Crystal record: YAgTi2O6 (Pmn21)

YAgTi2O6 was modelled from YCuTi2O6 (Pmn21; itself made from CaTiO3 by substitution) by replacing Cu by Ag.

r2SCAN: meta-GGA DFT (VASP), gave the structure
HSE06: hybrid DFT (VASP), at the r2SCAN geometry
PBEsol: plane-wave DFT (VASP), relaxed for itself
SevenNet-0: machine-learned potential, relaxed for itself

Computing times, on virtual CPUs of a shared server
Method | k-points | One run
r2SCAN (VASP) | 3×4×4 | 3.7 min on 6 CPUs
PBEsol (VASP) | 3×4×4 | 3.2 min on 2 CPUs
HSE06 (VASP) | 2×2×2 | 16 min on 4 CPUs
SevenNet-0 | n/a | under 1 s on 1 CPU
One run is the wall time to compute the 20-atom cell from scratch, at fixed geometry with those k-points, plus any analysis of its bands, orbitals and charges, which differs between methods.

Orthorhombic, Pmn21 (No. 31), with a = 7.631 Å, b = 5.539 Å, c = 5.323 Å
O 2a (0, 0.229, 0.067), 2a (0, 0.724, 0.400), 4b (0.302, 0.441, 0.311), 4b (0.217, 0.035, 0.725)
Ti 4b (0.252, 0.730, 0.486)
Ag 2a (0, 0.262, 0.502)
Y 2a (0, 0.825, 0.985)

Y has 8 O at 2.28 to 2.63 Å; Ti has 6 O at 1.89 to 2.13 Å; Ag has 3 O at 2.32 to 2.39 Å.

Property | Method and value
Band gap (eV) | r2SCAN gives 1.71, HSE06 gives 2.91, PBEsol gives 1.39
Formation energy (eV/atom) | r2SCAN gives −3.025, PBEsol gives −2.813, SevenNet-0 gives −2.730
Volume per atom (Å³) | r2SCAN gives 11.25, PBEsol gives 11.07, SevenNet-0 gives 11.55
Bulk modulus (GPa) | SevenNet-0 gives 140

In r2SCAN the gap is indirect; the valence edge is mainly Ag d and O p; the conduction edge is mainly Ti d.

At 0 K, SevenNet-0 finds no imaginary vibration in a supercell of 80 atoms.